Relaxed structures: Co2Al5

In Co2Al5, one Al atom in 20 (next to 10 Al and 3 Co) was replaced by Ga, Ge or Cd. All runs used one cell of 28 atoms, in which the atoms and the lattice relaxed.

Co2Al5 (P63/mmc), relaxed in SOGGA (VASP):
{"group": "P6_3/mmc", "cell": {"a": 7.596, "c": 7.514}, "sites": [["Al", "2a", 0, 0, 0], ["Al", "6h", 0.0659, 0.533, 0.25], ["Al", "12k", 0.1945, 0.3889, 0.5602], ["Co", "2d", "1/3", "2/3", 0.75], ["Co", "6h", 0.126, 0.2521, 0.25]]}

Ga substituting for Al (next to 10 Al and 3 Co) in Co2Al5 (P63/mmc), 1 in 20, relaxed in r2SCAN (our DFT code):
{"group": "Amm2", "cell": {"a": 7.523, "b": 7.601, "c": 13.205}, "sites": [["Al", "2a", 0, 0, 0.4685], ["Al", "4c", 0.1893, 0, 0.806], ["Al", "4c", 0.2502, 0, 0.9998], ["Al", "4c", 0.3113, 0, 0.1935], ["Al", "4d", 0, 0.2021, 0.266], ["Al", "4e", 0.5, 0.203, 0.7345], ["Al", "8f", 0.1885, 0.2095, 0.5972], ["Al", "8f", 0.3106, 0.2086, 0.403], ["Co", "2a", 0, 0, 0.1269], ["Co", "2a", 0, 0, 0.6668], ["Co", "2b", 0.5, 0, 0.3326], ["Co", "2b", 0.5, 0, 0.8727], ["Co", "4d", 0, 0.1906, 0.9366], ["Co", "4e", 0.5, 0.1899, 0.0635], ["Ga", "2b", 0.5, 0, 0.5324]]}

Ga substituting for Al (next to 10 Al and 3 Co) in Co2Al5 (P63/mmc), 1 in 20, relaxed in PBEsol (our DFT code):
{"group": "Amm2", "cell": {"a": 7.521, "b": 7.597, "c": 13.2}, "sites": [["Al", "2a", 0, 0, 0.4676], ["Al", "4c", 0.1898, 0, 0.8057], ["Al", "4c", 0.2502, 0, 0.9998], ["Al", "4c", 0.3108, 0, 0.1938], ["Al", "4d", 0, 0.201, 0.2662], ["Al", "4e", 0.5, 0.2017, 0.734], ["Al", "8f", 0.1892, 0.2086, 0.5973], ["Al", "8f", 0.3102, 0.2079, 0.4029], ["Co", "2a", 0, 0, 0.1268], ["Co", "2a", 0, 0, 0.6669], ["Co", "2b", 0.5, 0, 0.3325], ["Co", "2b", 0.5, 0, 0.8728], ["Co", "4d", 0, 0.1906, 0.9365], ["Co", "4e", 0.5, 0.19, 0.0635], ["Ga", "2b", 0.5, 0, 0.5332]]}

Ga substituting for Al (next to 10 Al and 3 Co) in Co2Al5 (P63/mmc), 1 in 20, relaxed in SOGGA (VASP):
{"group": "Amm2", "cell": {"a": 7.515, "b": 7.58, "c": 13.174}, "sites": [["Al", "2a", 0, 0, 0.4672], ["Al", "4c", 0.1901, 0, 0.8055], ["Al", "4c", 0.2502, 0, 0.9998], ["Al", "4c", 0.3104, 0, 0.1941], ["Al", "4d", 0, 0.2003, 0.2665], ["Al", "4e", 0.5, 0.2009, 0.7338], ["Al", "8f", 0.1897, 0.2081, 0.5974], ["Al", "8f", 0.3099, 0.2075, 0.4028], ["Co", "2a", 0, 0, 0.126], ["Co", "2a", 0, 0, 0.667], ["Co", "2b", 0.5, 0, 0.3326], ["Co", "2b", 0.5, 0, 0.8737], ["Co", "4d", 0, 0.1893, 0.9369], ["Co", "4e", 0.5, 0.1891, 0.0631], ["Ga", "2b", 0.5, 0, 0.5335]]}

Ga substituting for Al (next to 10 Al and 3 Co) in Co2Al5 (P63/mmc), 1 in 20, relaxed in HSE06 (our DFT code):
{"group": "Amm2", "cell": {"a": 7.516, "b": 7.579, "c": 13.163}, "sites": [["Al", "2a", 0, 0, 0.4671], ["Al", "4c", 0.1894, 0, 0.8055], ["Al", "4c", 0.2501, 0, 0.9997], ["Al", "4c", 0.3112, 0, 0.194], ["Al", "4d", 0, 0.2001, 0.2666], ["Al", "4e", 0.5, 0.201, 0.7337], ["Al", "8f", 0.1887, 0.2087, 0.5974], ["Al", "8f", 0.3107, 0.208, 0.4027], ["Co", "2a", 0, 0, 0.1277], ["Co", "2a", 0, 0, 0.6668], ["Co", "2b", 0.5, 0, 0.3325], ["Co", "2b", 0.5, 0, 0.8717], ["Co", "4d", 0, 0.1921, 0.9362], ["Co", "4e", 0.5, 0.1899, 0.0642], ["Ga", "2b", 0.5, 0, 0.5343]]}

Ge substituting for Al (next to 10 Al and 3 Co) in Co2Al5 (P63/mmc), 1 in 20, relaxed in r2SCAN (our DFT code):
{"group": "Amm2", "cell": {"a": 7.521, "b": 7.585, "c": 13.259}, "sites": [["Al", "2a", 0, 0, 0.4696], ["Al", "4c", 0.1892, 0, 0.8061], ["Al", "4c", 0.2509, 0, 0.0002], ["Al", "4c", 0.3114, 0, 0.1939], ["Al", "4d", 0, 0.2025, 0.2656], ["Al", "4e", 0.5, 0.205, 0.7363], ["Al", "8f", 0.1883, 0.209, 0.5977], ["Al", "8f", 0.3079, 0.2097, 0.4021], ["Co", "2a", 0, 0, 0.1266], ["Co", "2a", 0, 0, 0.6674], ["Co", "2b", 0.5, 0, 0.3341], ["Co", "2b", 0.5, 0, 0.8736], ["Co", "4d", 0, 0.1905, 0.9367], ["Co", "4e", 0.5, 0.1957, 0.0637], ["Ge", "2b", 0.5, 0, 0.5246]]}

Ge substituting for Al (next to 10 Al and 3 Co) in Co2Al5 (P63/mmc), 1 in 20, relaxed in PBEsol (our DFT code):
{"group": "Amm2", "cell": {"a": 7.52, "b": 7.581, "c": 13.25}, "sites": [["Al", "2a", 0, 0, 0.4686], ["Al", "4c", 0.1898, 0, 0.8058], ["Al", "4c", 0.2511, 0, 0.0003], ["Al", "4c", 0.3109, 0, 0.1943], ["Al", "4d", 0, 0.2013, 0.2659], ["Al", "4e", 0.5, 0.2032, 0.7357], ["Al", "8f", 0.1892, 0.2079, 0.5978], ["Al", "8f", 0.3074, 0.2089, 0.4019], ["Co", "2a", 0, 0, 0.1266], ["Co", "2a", 0, 0, 0.6675], ["Co", "2b", 0.5, 0, 0.334], ["Co", "2b", 0.5, 0, 0.8737], ["Co", "4d", 0, 0.1905, 0.9366], ["Co", "4e", 0.5, 0.196, 0.0638], ["Ge", "2b", 0.5, 0, 0.5259]]}

Ge substituting for Al (next to 10 Al and 3 Co) in Co2Al5 (P63/mmc), 1 in 20, relaxed in SOGGA (VASP):
{"group": "Amm2", "cell": {"a": 7.514, "b": 7.564, "c": 13.221}, "sites": [["Al", "2a", 0, 0, 0.468], ["Al", "4c", 0.1902, 0, 0.8056], ["Al", "4c", 0.2511, 0, 0.0003], ["Al", "4c", 0.3105, 0, 0.1946], ["Al", "4d", 0, 0.2006, 0.2662], ["Al", "4e", 0.5, 0.2023, 0.7353], ["Al", "8f", 0.1897, 0.2074, 0.5978], ["Al", "8f", 0.3071, 0.2084, 0.4018], ["Co", "2a", 0, 0, 0.1258], ["Co", "2a", 0, 0, 0.6675], ["Co", "2b", 0.5, 0, 0.3341], ["Co", "2b", 0.5, 0, 0.8746], ["Co", "4d", 0, 0.1892, 0.9371], ["Co", "4e", 0.5, 0.195, 0.0633], ["Ge", "2b", 0.5, 0, 0.5266]]}

Ge substituting for Al (next to 10 Al and 3 Co) in Co2Al5 (P63/mmc), 1 in 20, relaxed in HSE06 (our DFT code):
{"group": "Amm2", "cell": {"a": 7.509, "b": 7.561, "c": 13.219}, "sites": [["Al", "2a", 0, 0, 0.4682], ["Al", "4c", 0.1893, 0, 0.8056], ["Al", "4c", 0.2501, 0, 0.0001], ["Al", "4c", 0.3111, 0, 0.1948], ["Al", "4d", 0, 0.2006, 0.2661], ["Al", "4e", 0.5, 0.2029, 0.7355], ["Al", "8f", 0.1887, 0.2077, 0.5978], ["Al", "8f", 0.3078, 0.2089, 0.4017], ["Co", "2a", 0, 0, 0.1274], ["Co", "2a", 0, 0, 0.6677], ["Co", "2b", 0.5, 0, 0.3343], ["Co", "2b", 0.5, 0, 0.8728], ["Co", "4d", 0, 0.1921, 0.9363], ["Co", "4e", 0.5, 0.1953, 0.0641], ["Ge", "2b", 0.5, 0, 0.5261]]}

Cd substituting for Al (next to 10 Al and 3 Co) in Co2Al5 (P63/mmc), 1 in 20, relaxed in r2SCAN (our DFT code):
{"group": "Amm2", "cell": {"a": 7.532, "b": 7.727, "c": 13.146}, "sites": [["Al", "2b", 0.5, 0, 0.5305], ["Al", "4c", 0.1894, 0, 0.8058], ["Al", "4c", 0.2525, 0, 0.0012], ["Al", "4c", 0.3104, 0, 0.1965], ["Al", "4d", 0, 0.2045, 0.2672], ["Al", "4e", 0.5, 0.2019, 0.7332], ["Al", "8f", 0.187, 0.2126, 0.5979], ["Al", "8f", 0.3133, 0.215, 0.4025], ["Cd", "2a", 0, 0, 0.4566], ["Co", "2a", 0, 0, 0.1287], ["Co", "2a", 0, 0, 0.6673], ["Co", "2b", 0.5, 0, 0.3362], ["Co", "2b", 0.5, 0, 0.8725], ["Co", "4d", 0, 0.1727, 0.9365], ["Co", "4e", 0.5, 0.1916, 0.0629]]}

Cd substituting for Al (next to 10 Al and 3 Co) in Co2Al5 (P63/mmc), 1 in 20, relaxed in PBEsol (our DFT code):
{"group": "Amm2", "cell": {"a": 7.527, "b": 7.713, "c": 13.146}, "sites": [["Al", "2b", 0.5, 0, 0.5315], ["Al", "4c", 0.1901, 0, 0.8055], ["Al", "4c", 0.2528, 0, 0.0012], ["Al", "4c", 0.3097, 0, 0.1967], ["Al", "4d", 0, 0.2031, 0.2675], ["Al", "4e", 0.5, 0.2008, 0.733], ["Al", "8f", 0.1875, 0.2113, 0.5979], ["Al", "8f", 0.3122, 0.2135, 0.4023], ["Cd", "2a", 0, 0, 0.4569], ["Co", "2a", 0, 0, 0.1284], ["Co", "2a", 0, 0, 0.6676], ["Co", "2b", 0.5, 0, 0.336], ["Co", "2b", 0.5, 0, 0.8726], ["Co", "4d", 0, 0.1728, 0.9362], ["Co", "4e", 0.5, 0.1918, 0.0629]]}

Cd substituting for Al (next to 10 Al and 3 Co) in Co2Al5 (P63/mmc), 1 in 20, relaxed in SOGGA (VASP):
{"group": "Amm2", "cell": {"a": 7.523, "b": 7.696, "c": 13.121}, "sites": [["Al", "2b", 0.5, 0, 0.532], ["Al", "4c", 0.1905, 0, 0.8053], ["Al", "4c", 0.2528, 0, 0.0012], ["Al", "4c", 0.3094, 0, 0.1969], ["Al", "4d", 0, 0.2026, 0.2676], ["Al", "4e", 0.5, 0.2002, 0.7328], ["Al", "8f", 0.188, 0.2109, 0.598], ["Al", "8f", 0.3118, 0.213, 0.4022], ["Cd", "2a", 0, 0, 0.4569], ["Co", "2a", 0, 0, 0.1274], ["Co", "2a", 0, 0, 0.6676], ["Co", "2b", 0.5, 0, 0.336], ["Co", "2b", 0.5, 0, 0.8735], ["Co", "4d", 0, 0.172, 0.9366], ["Co", "4e", 0.5, 0.1903, 0.0625]]}

Cd substituting for Al (next to 10 Al and 3 Co) in Co2Al5 (P63/mmc), 1 in 20, relaxed in HSE06 (our DFT code):
{"group": "Amm2", "cell": {"a": 7.528, "b": 7.699, "c": 13.11}, "sites": [["Al", "2a", 0, 0, 0.4682], ["Al", "4c", 0.1896, 0, 0.8032], ["Al", "4c", 0.2482, 0, 0.9988], ["Al", "4c", 0.3109, 0, 0.1942], ["Al", "4d", 0, 0.1992, 0.2676], ["Al", "4e", 0.5, 0.2029, 0.7322], ["Al", "8f", 0.1868, 0.2141, 0.5976], ["Al", "8f", 0.3132, 0.2116, 0.402], ["Cd", "2b", 0.5, 0, 0.5438], ["Co", "2a", 0, 0, 0.1283], ["Co", "2a", 0, 0, 0.664], ["Co", "2b", 0.5, 0, 0.3321], ["Co", "2b", 0.5, 0, 0.8703], ["Co", "4d", 0, 0.1931, 0.9367], ["Co", "4e", 0.5, 0.1731, 0.0647]]}
